Relaxed structures: Ba3SrV2O8

In Ba3SrV2O8, every Ba atom was replaced by Ca or Pb. Each began in the structure of Ba3SrV2O8, and the atoms and the lattice relaxed within its symmetry.

SrCa3V2O8 (Amm2), spin-polarized, unstable to distortion according to a learned potential, relaxed in PBEsol (VASP):
{"group": "Amm2", "cell": {"a": 5.27, "b": 5.27, "c": 12.098}, "sites": [["Ca", "2a", 0, 0, 0.3536], ["Ca", "2b", 0.5, 0, 0.1469], ["Ca", "2b", 0.5, 0, 0.8538], ["O", "2a", 0, 0, 0.1652], ["O", "2a", 0, 0, 0.8413], ["O", "2b", 0.5, 0, 0.3347], ["O", "2b", 0.5, 0, 0.6641], ["O", "8f", 0.2519, 0.2485, 0.9986], ["Sr", "2a", 0, 0, 0.6478], ["V", "2a", 0, 0, 0.9998], ["V", "2b", 0.5, 0, 0.4985]]}

SrPb3V2O8 (Amm2), spin-polarized, unstable to distortion according to a learned potential, relaxed in PBEsol (VASP):
{"group": "Amm2", "cell": {"a": 5.352, "b": 5.351, "c": 12.904}, "sites": [["O", "2a", 0, 0, 0.1567], ["O", "2a", 0, 0, 0.8444], ["O", "2b", 0.5, 0, 0.3441], ["O", "2b", 0.5, 0, 0.6532], ["O", "8f", 0.2493, 0.2495, 0.4987], ["Pb", "2a", 0, 0, 0.6527], ["Pb", "2b", 0.5, 0, 0.1511], ["Pb", "2b", 0.5, 0, 0.8493], ["Sr", "2a", 0, 0, 0.3542], ["V", "2a", 0, 0, 0.0004], ["V", "2b", 0.5, 0, 0.499]]}

SrPb3V2O8 (Amm2), held on the lattice of Ba3SrV2O8, spin-polarized, relaxed in PBEsol (VASP):
{"group": "Amm2", "cell": {"a": 5.486, "b": 5.486, "c": 13.077}, "sites": [["O", "2a", 0, 0, 0.1537], ["O", "2a", 0, 0, 0.8473], ["O", "2b", 0.5, 0, 0.3476], ["O", "2b", 0.5, 0, 0.6501], ["O", "8f", 0.2495, 0.2498, 0.499], ["Pb", "2a", 0, 0, 0.6497], ["Pb", "2b", 0.5, 0, 0.1474], ["Pb", "2b", 0.5, 0, 0.853], ["Sr", "2a", 0, 0, 0.3561], ["V", "2a", 0, 0, 0.0001], ["V", "2b", 0.5, 0, 0.4992]]}
